Relaxed structures: ScNbC2

In ScNbC2, one Sc atom in 8 was replaced by La or W. All runs used one cell of 32 atoms, in which the atoms and the lattice relaxed.

ScNbC2 (P63/mmc), relaxed in optPBE-vdW (VASP):
{"group": "P6_3/mmc", "cell": {"a": 3.243, "c": 10.461}, "sites": [["C", "4f", "1/3", "2/3", 0.1312], ["Nb", "2d", "1/3", "2/3", 0.75], ["Sc", "2a", 0, 0, 0]]}

ScNbC2 (P63/mmc), relaxed in HSE06 (our DFT code):
{"group": "P6_3/mmc", "cell": {"a": 3.217, "c": 10.364}, "sites": [["C", "4f", "1/3", "2/3", 0.6321], ["Nb", "2c", "1/3", "2/3", 0.25], ["Sc", "2a", 0, 0, 0]]}

La substituting for Sc in ScNbC2 (P63/mmc), 1 in 8, relaxed in r2SCAN (our DFT code):
{"group": "P-3m1", "cell": {"a": 6.787, "c": 9.955}, "sites": [["C", "2d", "1/3", "2/3", 0.1165], ["C", "2d", "1/3", "2/3", 0.3858], ["C", "6i", 0.1636, 0.3272, 0.6547], ["C", "6i", 0.1673, 0.3347, 0.8255], ["La", "1a", 0, 0, 0], ["Nb", "2d", "1/3", "2/3", 0.7407], ["Nb", "6i", 0.1813, 0.3627, 0.2551], ["Sc", "1b", 0, 0, 0.5], ["Sc", "3e", 0, 0.5, 0], ["Sc", "3f", 0, 0.5, 0.5]]}

La substituting for Sc in ScNbC2 (P63/mmc), 1 in 8, relaxed in PBEsol (our DFT code):
{"group": "P-3m1", "cell": {"a": 6.735, "c": 9.862}, "sites": [["C", "2d", "1/3", "2/3", 0.118], ["C", "2d", "1/3", "2/3", 0.3852], ["C", "6i", 0.1635, 0.327, 0.6535], ["C", "6i", 0.1675, 0.3349, 0.8272], ["La", "1a", 0, 0, 0], ["Nb", "2d", "1/3", "2/3", 0.7403], ["Nb", "6i", 0.1804, 0.3607, 0.2554], ["Sc", "1b", 0, 0, 0.5], ["Sc", "3e", 0, 0.5, 0], ["Sc", "3f", 0, 0.5, 0.5]]}

La substituting for Sc in ScNbC2 (P63/mmc), 1 in 8, relaxed in optPBE-vdW (VASP):
{"group": "P-3m1", "cell": {"a": 6.78, "c": 10.056}, "sites": [["C", "2d", "1/3", "2/3", 0.119], ["C", "2d", "1/3", "2/3", 0.384], ["C", "6i", 0.1638, 0.3276, 0.6506], ["C", "6i", 0.1683, 0.3366, 0.8304], ["La", "1a", 0, 0, 0], ["Nb", "2d", "1/3", "2/3", 0.7406], ["Nb", "6i", 0.1794, 0.3588, 0.2556], ["Sc", "1b", 0, 0, 0.5], ["Sc", "3e", 0, 0.5, 0], ["Sc", "3f", 0, 0.5, 0.5]]}

La substituting for Sc in ScNbC2 (P63/mmc), 1 in 8, relaxed in HSE06 (our DFT code):
{"group": "P-3m1", "cell": {"a": 6.769, "c": 9.891}, "sites": [["C", "2d", "1/3", "2/3", 0.115], ["C", "2d", "1/3", "2/3", 0.3868], ["C", "6i", 0.1636, 0.3272, 0.6563], ["C", "6i", 0.1667, 0.3334, 0.8239], ["La", "1a", 0, 0, 0], ["Nb", "2d", "1/3", "2/3", 0.7413], ["Nb", "6i", 0.1827, 0.3653, 0.2546], ["Sc", "1b", 0, 0, 0.5], ["Sc", "3e", 0, 0.5, 0], ["Sc", "3f", 0, 0.5, 0.5]]}

W substituting for Sc in ScNbC2 (P63/mmc), 1 in 8, relaxed in r2SCAN (our DFT code):
{"group": "P-3m1", "cell": {"a": 6.388, "c": 10.494}, "sites": [["C", "2d", "1/3", "2/3", 0.1296], ["C", "2d", "1/3", "2/3", 0.3669], ["C", "6i", 0.1603, 0.3206, 0.8777], ["C", "6i", 0.1676, 0.3352, 0.6328], ["Nb", "2d", "1/3", "2/3", 0.7508], ["Nb", "6i", 0.1658, 0.3317, 0.251], ["Sc", "1b", 0, 0, 0.5], ["Sc", "3e", 0, 0.5, 0], ["Sc", "3f", 0, 0.5, 0.5], ["W", "1a", 0, 0, 0]]}

W substituting for Sc in ScNbC2 (P63/mmc), 1 in 8, relaxed in PBEsol (our DFT code):
{"group": "P-3m1", "cell": {"a": 6.354, "c": 10.353}, "sites": [["C", "2d", "1/3", "2/3", 0.1303], ["C", "2d", "1/3", "2/3", 0.366], ["C", "6i", 0.1611, 0.3222, 0.8772], ["C", "6i", 0.1676, 0.3351, 0.6322], ["Nb", "2d", "1/3", "2/3", 0.7518], ["Nb", "6i", 0.1653, 0.3305, 0.251], ["Sc", "1b", 0, 0, 0.5], ["Sc", "3e", 0, 0.5, 0], ["Sc", "3f", 0, 0.5, 0.5], ["W", "1a", 0, 0, 0]]}

W substituting for Sc in ScNbC2 (P63/mmc), 1 in 8, relaxed in optPBE-vdW (VASP):
{"group": "P-3m1", "cell": {"a": 6.416, "c": 10.528}, "sites": [["C", "2d", "1/3", "2/3", 0.1294], ["C", "2d", "1/3", "2/3", 0.3671], ["C", "6i", 0.1609, 0.3217, 0.8774], ["C", "6i", 0.1675, 0.335, 0.6323], ["Nb", "2d", "1/3", "2/3", 0.7512], ["Nb", "6i", 0.1657, 0.3315, 0.2511], ["Sc", "1b", 0, 0, 0.5], ["Sc", "3e", 0, 0.5, 0], ["Sc", "3f", 0, 0.5, 0.5], ["W", "1a", 0, 0, 0]]}

W substituting for Sc in ScNbC2 (P63/mmc), 1 in 8, relaxed in HSE06 (our DFT code):
{"group": "P-3m1", "cell": {"a": 6.357, "c": 10.446}, "sites": [["C", "2d", "1/3", "2/3", 0.1302], ["C", "2d", "1/3", "2/3", 0.3659], ["C", "6i", 0.1604, 0.3208, 0.8774], ["C", "6i", 0.1677, 0.3353, 0.6333], ["Nb", "2d", "1/3", "2/3", 0.7508], ["Nb", "6i", 0.1657, 0.3313, 0.251], ["Sc", "1b", 0, 0, 0.5], ["Sc", "3e", 0, 0.5, 0], ["Sc", "3f", 0, 0.5, 0.5], ["W", "1a", 0, 0, 0]]}
